Magnetic moments of CrVO3F2 (Cmcm)

The starting structure is that of CuWO3F2 (P21/m), with Cu replaced by Cr, and W replaced by V.

VASP relaxed the atoms and the lattice in PBE+U, with PBE PAW potentials (O, F, V_pv, Cr_pv), a 520 eV cutoff, Gaussian smearing of 0.05 eV, U = 3.25 eV on V d, U = 3.7 eV on Cr d and 8×2×4 k-points along the computed cell's own vectors. r2SCAN was run once at that geometry, with no U, from the same starting spins. Its potential for Cr has the 3p shell in the core. The spins are collinear and spin–orbit coupling is left out, so no moment has an orbital part. An atom's moment is the part within a sphere round it, so the atoms' moments needn't add up to the cell's. In a test, such moments on V to Ni lay typically 0.2 to 0.4 μB from measured ordered moments. In a test, a search of spin orders like the one below ended with antiparallel spins for three in four known antiferromagnets, and with parallel ones for seven in eight ferromagnets.

Computing times, on virtual CPUs of a shared server
Method | k-points | Work | Runs | Total CPU time
PBE+U (VASP) | 8×2×4 | 1 cell of 14 atoms, relaxed | 14 | 9.7 h
r2SCAN (VASP) | 8×2×4 | 1 cell of 14 atoms, fixed geometry | 1 | 73 min
A total includes any relaxation, mostly from another method's geometry, and further runs for band edges, spin states, other properties or references, whose cells and meshes can differ.

The atoms moved far, or the cell changed much in shape, as it relaxed. So its bonds may not be those of the starting structure. The PBE+U formation energy is against the pure elements, each relaxed by the same method but with no U on V or Cr. It includes the fitted corrections of Wang et al. (2021) that the Materials Project uses: −0.687 eV for each O, −0.462 eV for each F, −1.700 eV for each V and −1.999 eV for each Cr. In a test on known compounds, such values lay typically 0.05 eV per atom from measured enthalpies, and over 0.18 in one case of ten. It doesn't show whether the crystal is stable against other compounds.

The crystal is orthorhombic, Cmcm (No. 63), with a = 3.113 Å, b = 11.932 Å, c = 11.113 Å. These and the sites are of the conventional cell, and the computed one has 14 atoms.

Element | Site | Position | Spin moment in PBE+U (μB) | Spin moment in r2SCAN (μB)
O | 8f | 0, 0.3850, 0.1264 | −0.03 | −0.03
O | 4c | 0, 0.7259, 1/4 | 0.00 | 0.00
F | 8f | 0, 0.0754, 0.0765 | −0.01 | 0.00
V | 4c | 0, 0.3029, 1/4 | 0.08 | 0.10
Cr | 4b | 0, 1/2, 0 | 2.91 | 2.84

Property | Method and value
Net spin moment of the 14-atom cell | PBE+U gives 6.00 μB, r2SCAN gives 6.00 μB
Formation energy | PBE+U gives −2.569 eV/atom
Volume | PBE+U gives 14.74 Å³ per atom

In PBE+U the state given has parallel spins, and a gap at the computed k-points. Its spins started with sizes of 3 μB on V and 4 μB on Cr. The crystal was first relaxed from a start with parallel spins, and two other patterns of signs were then tried at that geometry. The first state is the one given. The nearest other had antiparallel spins that cancel, and lay within 1 meV per atom of Cr of it, above or below. So small a difference leaves the true order open. The relaxation kept the symmetry of the atoms and their starting spins. Any distortions of under 0.02 Å were then averaged out. The crystal started in the space group P21/m and ended in Cmcm.